W2CoNi (Pmmm)

The starting structure is that of CoFe (Cmmm), with Fe replaced by W and half of the Co replaced by Ni in one ordered arrangement.

Structure relaxed by PBEsol in the program GPAW. Relaxed separately: the machine-learned potential MACE-MPA-0.

Computing times, on virtual CPUs of a shared server
Method | k-points | One run
PBEsol (GPAW) | 15×10×15 | 5.4 min on 8 CPUs
MACE-MPA-0 | n/a | under 1 s on 1 CPU
One run is the wall time to compute the 4-atom cell from scratch, at fixed geometry with those k-points, plus any analysis of its bands, orbitals and charges, which differs between methods.

The density of states is a broadened average over interpolated bands, and can be 20% or more from the value at the Fermi level itself. The properties listed below are for a state with no moment on Co or Ni. The Fermi velocity is from interpolated bands, which at times puts it 10 to 20% too low.

data_W2CoNi
_symmetry_space_group_name_H-M 'Pmmm'
_symmetry_Int_Tables_number 47
_cell_length_a 2.637
_cell_length_b 3.697
_cell_length_c 5.274
_cell_angle_alpha 90
_cell_angle_beta 90
_cell_angle_gamma 90
loop_
_atom_site_label
_atom_site_fract_x
_atom_site_fract_y
_atom_site_fract_z
Co1 0 0 0.5
Ni1 0 0 0
W1 0.5 0.5 0.2525

Formation energy (eV/atom): PBEsol gives 0.017, MACE-MPA-0 gives 0.046
Volume per atom (Å³): PBEsol gives 12.85, MACE-MPA-0 gives 13.24
Bulk modulus (GPa): MACE-MPA-0 gives 295
Density of states at E_F (states/eV per atom): PBEsol gives 0.68
Mean Fermi velocity (10⁵ m/s): PBEsol gives 3.9

It has no band gap in PBEsol, and the states at the Fermi level are mainly W d, Co d and Ni d. The force field EAM has no result, as it relaxes the parent to another structure.

At 0 K, MACE-MPA-0 finds no imaginary vibration in a supercell of 64 atoms.